Relaxed structures: Sr3Ta2TiO9

One point defect at a time was put into Sr3Ta2TiO9: O vacancy (next to 1 Ta and 1 Ti); Sr vacancy (site 2 of 2); Ta vacancy. The perfect cell has 30 atoms. Its lattice was held, and the atoms relaxed.

A neutral O vacancy (next to 1 Ta and 1 Ti) in Sr3Ta2TiO9 (P-3m1), 30-atom cell, relaxed in r2SCAN:
29
Lattice="5.6497 0 0 -2.8248 4.8928 0 0 0 13.8471" pbc="T T T"
O -1.41 2.445 0.004
O 1.416 2.444 0.013
O 0.002 4.891 0.004
Ta 2.841 1.622 1.202
O 1.446 0.788 2.347
O 4.275 0.794 2.283
Sr 0.024 3.248 2.323
O 2.866 3.246 2.347
Ti -2.803 4.88 3.462
O 0 1.637 4.617
Sr 2.829 1.629 4.583
O 1.408 4.074 4.617
Ta -0.03 3.279 5.706
O 2.767 0.032 6.87
Sr 5.632 0.01 6.944
O 4.18 2.481 6.87
O 1.344 2.486 7.001
Ta 2.812 1.638 8.108
O 4.26 0.803 9.189
O 1.439 0.797 9.251
O 2.854 3.248 9.251
Sr -0.003 3.264 9.271
Ti -2.822 4.891 10.383
O -0.007 1.634 11.53
Sr 2.828 1.629 11.491
O 1.406 4.082 11.53
O -1.422 4.083 11.559
Ta 0.001 3.261 12.656
Sr -2.817 4.888 13.84

A neutral O vacancy (next to 1 Ta and 1 Ti) in Sr3Ta2TiO9 (P-3m1), 30-atom cell, relaxed in PBEsol:
29
Lattice="5.6273 0 0 -2.8137 4.8734 0 0 0 13.7917" pbc="T T T"
O 1.4 2.44 0.033
Ta 2.829 1.616 1.2
O 4.276 0.78 2.264
Sr 0.021 3.237 2.315
O 1.451 0.773 2.356
O 2.87 3.23 2.356
Ti -2.794 4.862 3.444
O -0.004 1.627 4.589
Sr 2.819 1.621 4.566
O 1.403 4.063 4.589
Ta -0.027 3.265 5.685
O 2.754 0.034 6.839
O 4.161 2.472 6.839
Sr 5.611 0.009 6.918
O 1.333 2.479 6.967
Ta 2.8 1.633 8.073
O 1.422 0.795 9.213
O 4.239 0.801 9.165
O 2.836 3.245 9.213
Sr -0.003 3.251 9.241
Ti -2.811 4.872 10.34
Sr 2.817 1.622 11.439
O 0.001 1.618 11.487
O -1.412 4.064 11.494
O 1.413 4.064 11.487
Ta 0.001 3.249 12.609
O 2.805 0.005 13.79
O 4.212 2.442 13.79
Sr -2.807 4.87 13.777

A neutral Sr vacancy (site 2 of 2) in Sr3Ta2TiO9 (P-3m1), 30-atom cell, relaxed in r2SCAN:
29
Lattice="5.6497 0 0 -2.8248 4.8928 0 0 0 13.8471" pbc="T T T"
Sr 0 0 0.153
Ta 2.825 1.631 1.251
O 1.411 0.815 2.304
O 4.239 0.815 2.304
O 2.825 3.264 2.304
Ti 0 0 3.387
Sr 2.825 1.631 4.464
O 0 1.589 4.686
O -1.448 4.098 4.686
O 1.448 4.098 4.686
Ta 0 3.262 5.635
Sr 0 0 6.863
O -1.406 2.45 6.938
O 1.406 2.45 6.938
O 0 4.885 6.938
Ta 2.825 1.631 8.106
O 1.415 0.817 9.229
O 4.235 0.817 9.229
O 2.825 3.259 9.229
Sr 0 3.262 9.276
Ti 0 0 10.415
O 0 1.64 11.52
O -1.405 4.073 11.52
O 1.405 4.073 11.52
Sr 2.825 1.631 11.577
Ta 0 3.262 12.722
O 2.825 0.043 13.774
O 1.45 2.425 13.774
O 4.2 2.425 13.774

A neutral Sr vacancy (site 2 of 2) in Sr3Ta2TiO9 (P-3m1), 30-atom cell, relaxed in PBEsol:
29
Lattice="5.6273 0 0 -2.8137 4.8734 0 0 0 13.7917" pbc="T T T"
Sr 0 0 0.168
Ta 2.814 1.624 1.24
O 1.401 0.809 2.3
O 4.226 0.809 2.3
O 2.814 3.256 2.3
Ti 0 0 3.381
Sr 2.814 1.624 4.436
O 0 1.576 4.664
O -1.448 4.085 4.664
O 1.448 4.085 4.664
Ta 0 3.249 5.62
Sr 0 0 6.825
O -1.398 2.442 6.911
O 1.398 2.442 6.911
O 0 4.864 6.911
Ta 2.814 1.624 8.076
O 1.404 0.811 9.196
O 4.223 0.811 9.196
Sr 0 3.249 9.24
O 2.814 3.252 9.196
Ti 0 0 10.369
O 0 1.63 11.467
Sr 2.814 1.624 11.534
O -1.402 4.058 11.467
O 1.402 4.058 11.467
Ta 0 3.249 12.662
O 2.814 0.045 13.719
O 1.445 2.414 13.719
O 4.182 2.414 13.719

A neutral Ta vacancy in Sr3Ta2TiO9 (P-3m1), 30-atom cell, relaxed in r2SCAN:
29
Lattice="5.6497 0 0 -2.8248 4.8928 0 0 0 13.8471" pbc="T T T"
Sr 0 0 0.013
Ta 2.825 1.631 1.199
O 1.409 0.813 2.188
O 4.241 0.813 2.188
O 2.825 3.266 2.188
Sr 0 3.262 2.713
Ti 0 0 3.526
O 0 1.541 4.491
O -1.49 4.122 4.491
O 1.49 4.122 4.491
Sr 2.825 1.631 4.827
Sr 0 0 6.644
O 2.825 0.05 7.057
O 1.456 2.421 7.057
O 4.194 2.421 7.057
Ta 2.825 1.631 8.045
Sr 0 3.262 8.903
O 1.406 0.812 9.387
O 4.244 0.812 9.387
O 2.825 3.269 9.387
Ti 0 0 10.317
Sr 2.825 1.631 11.487
O 0 1.613 11.597
O -1.428 4.086 11.597
O 1.428 4.086 11.597
Ta 0 3.262 12.626
O 2.825 0.015 13.788
O 1.425 2.439 13.788
O 4.225 2.439 13.788

A neutral Ta vacancy in Sr3Ta2TiO9 (P-3m1), 30-atom cell, relaxed in PBEsol:
29
Lattice="5.6273 0 0 -2.8137 4.8734 0 0 0 13.7917" pbc="T T T"
Sr 0 0 0.019
Ta 2.814 1.624 1.198
O 1.396 0.806 2.185
O 4.231 0.806 2.185
O 2.814 3.262 2.185
Sr 0 3.249 2.731
Ti 0 0 3.519
O 0 1.541 4.485
O -1.479 4.103 4.485
O 1.479 4.103 4.485
Sr 2.814 1.624 4.814
Sr 0 0 6.608
O 2.814 0.04 7.016
O 1.442 2.416 7.016
O 4.185 2.416 7.016
Ta 2.814 1.624 8.01
Sr 0 3.249 8.844
O 1.405 0.811 9.346
O 4.222 0.811 9.346
O 2.814 3.251 9.346
Ti 0 0 10.277
Sr 2.814 1.624 11.434
O 0 1.6 11.547
O -1.428 4.074 11.547
O 1.428 4.074 11.547
Ta 0 3.249 12.574
O 2.814 0.017 13.732
O 1.422 2.428 13.732
O 4.206 2.428 13.732
